Computed properties of PtCuAl2 (I-4m2)

PtCuAl2 was modelled from PtNiAl2 (I-4m2) by replacing Ni by Cu.

How was it computed?
r2SCAN: meta-GGA DFT (our DFT code), gave the structure
PBEsol: plane-wave DFT (our DFT code), relaxed for itself

Computing times, on virtual CPUs of a shared AMD EPYC server
Method | k-points | One run
r2SCAN (our DFT code) | 11×11×11 | 48 s on 1 CPU
PBEsol (our DFT code) | 11×11×11 | 33 s on 1 CPU
r2SCAN+rVV10 (our DFT code) | 11×11×11 | 24 s on 1 CPU
MS-PBEl (VASP) | 11×11×11 | not given
HSE06 (our DFT code) | 9×9×9 | 41 s on 4 CPUs
One run is the wall time to compute the 4-atom cell from scratch, at fixed geometry with those k-points, plus any analysis of its bands, orbitals and charges, which differs between methods.

The plasma energy is the unscreened one, from the bands' slopes on the Fermi surface, which was sampled on a fine grid of its own, and not on the k-mesh. It is not the plasmon's energy, which is shifted by transitions between bands. Among metals that have been measured, Drude fits to optical data mostly come within 10% of such values for simple and noble metals. They are up to about 40% lower for transition metals and their compounds, and lower still for strongly correlated ones. The mean over directions is a root mean square. Spin-orbit coupling can matter with Pt: in tests on metals with 5d elements, it lowered the plasma energy by 5% typically and 17% at most. The resistivity is only the part that phonons cause in a perfect, ordered crystal, by the Boltzmann equation with harmonic phonons and no thermal expansion. In tests, half of 74 compounds measured 1.1 to 2 times r2SCAN's value, or 1.2 to 2.1 times PBEsol's, in part from their defects. A quarter measured more, carbides often several times as much, and a few about a third less than was computed. Spin-orbit coupling is left out, and can matter with Pt: in tests with Ta, W, Re, Ir and Pt, leaving it out put the resistivity 4 to 36% low. The mean over directions is the inverse of the mean conductivity, and is near a polycrystal's value.

Where are the atoms?
data_PtCuAl2
_symmetry_space_group_name_H-M 'I-4m2'
_symmetry_Int_Tables_number 119
_cell_length_a 3.737
_cell_length_b 3.737
_cell_length_c 7.84
_cell_angle_alpha 90
_cell_angle_beta 90
_cell_angle_gamma 90
loop_
_atom_site_label
_atom_site_fract_x
_atom_site_fract_y
_atom_site_fract_z
Al1 0 0 0.5
Al2 0.5 0 0.25
Cu1 0 0 0
Pt1 0 0.5 0.25

What does the calculation predict?
Property | Method and value
Formation energy (eV/atom) | r2SCAN gives −0.647, PBEsol gives −0.614
Volume per atom (Å³) | r2SCAN gives 13.69, PBEsol gives 13.61
Resistivity from phonons at 300 K (mean over directions), in μΩ cm | r2SCAN gives 8.46, PBEsol gives 8.41
Drude plasma energy (mean over directions), in eV | r2SCAN gives 6.12, PBEsol gives 5.98

It has no band gap in r2SCAN. It has none in HSE06 either. Local-orbital vdW-DF in the program SIESTA disagrees on the volume per atom, giving 14.71 Å³.

What is known of its stability?
At 0 K, r2SCAN finds no imaginary vibration in a supercell of 256 atoms.